Sn4Zn4S7Se (P3m1)

Sn4Zn4S7Se was derived from Pb4Cd4S7Se (P3m1; itself made from CdS by substitution) by replacing Cd by Zn, then replacing Pb by Sn.

The geometry is from r2SCAN+rVV10 (VASP, 450 eV cutoff) under symmetry constraints.

Computing times, on virtual CPUs of a shared Intel Xeon server
Method | k-points | One run
r2SCAN+rVV10 (VASP) | 9×9×1 | 4.9 min on 16 CPUs
HSE06 (VASP) | 5×5×1 | 32 min on 16 CPUs
One run is the wall time to compute the 16-atom cell from scratch, at fixed geometry with those k-points, plus any analysis of its bands, orbitals and charges, which differs between methods.

A machine-learned potential finds that this structure, once disturbed, distorts and gains at least 77 meV per atom. The formation energy's elemental references include the S8 molecule. The density of states is a broadened average over interpolated bands, and can be 20% or more from the value at the Fermi level itself.

data_Sn4Zn4S7Se
_symmetry_space_group_name_H-M 'P3m1'
_symmetry_Int_Tables_number 156
_cell_length_a 3.791
_cell_length_b 3.791
_cell_length_c 33.176
_cell_angle_alpha 90
_cell_angle_beta 90
_cell_angle_gamma 120
loop_
_atom_site_label
_atom_site_fract_x
_atom_site_fract_y
_atom_site_fract_z
S1 0.3333 0.6667 0.2147
S2 0 0 0.121
S3 0.3333 0.6667 0.4594
S4 0 0 0.3081
S5 0.3333 0.6667 0.7071
S6 0 0 0.5535
S7 0 0 0.8609
Se1 0.3333 0.6667 0.0196
Zn1 0.3333 0.6667 0.1418
Zn2 0 0 0.0488
Zn3 0 0 0.2353
Zn4 0 0 0.4765
Sn1 0.3333 0.6667 0.3538
Sn2 0.3333 0.6667 0.5976
Sn3 0.3333 0.6667 0.9047
Sn4 0 0 0.7509

Property | r2SCAN+rVV10
Formation energy (eV/atom) | −0.604
Volume per atom (Å³) | 25.81
Density of states within 0.4 eV of E_F (states/eV per atom) | 0.21

It has no band gap in r2SCAN+rVV10, and the states at the Fermi level are mainly Sn p, S p and Se p.